Relaxed structures: Li2O

In Li2O, a fraction x of the O atoms was replaced by Te. Every composition used one cell of 12 atoms with 4 of these sites, and the atoms and the lattice relaxed.

Li2O (Fm-3m), relaxed in PBE (GPAW):
{"group": "Fm-3m", "cell": {"a": 4.675}, "sites": [["Li", "8c", 0.25, 0.25, 0.25], ["O", "4a", 0, 0, 0]]}

Li8TeO3 (Pm-3m), unstable to distortion according to a learned potential, relaxed in PBE (GPAW):
{"group": "Pm-3m", "cell": {"a": 5.243}, "sites": [["Li", "8g", 0.2729, 0.2729, 0.2729], ["O", "3c", 0, 0.5, 0.5], ["Te", "1a", 0, 0, 0]]}

Li8Te3O (Pm-3m), unstable to distortion according to a learned potential, relaxed in PBE (GPAW):
{"group": "Pm-3m", "cell": {"a": 6.097}, "sites": [["Li", "8g", 0.2797, 0.2797, 0.2797], ["O", "1b", 0.5, 0.5, 0.5], ["Te", "3d", 0, 0, 0.5]]}
